Relaxed structures: Sr2RuSnO6

In Sr2RuSnO6, every Sr atom was replaced by Ca, Ba or Pb. Each began in the structure of Sr2RuSnO6, and the atoms and the lattice relaxed within its symmetry.

Ba2RuSnO6 (P4/mmm), held on the lattice of Sr2RuSnO6, spin-polarized, relaxed in PBE:
{"group": "P4/mmm", "cell": {"a": 4.013, "c": 8.182}, "sites": [["Ba", "2h", 0.5, 0.5, 0.2429], ["O", "2e", 0, 0.5, 0.5], ["O", "2f", 0, 0.5, 0], ["O", "2g", 0, 0, 0.246], ["Ru", "1a", 0, 0, 0], ["Sn", "1b", 0, 0, 0.5]]}
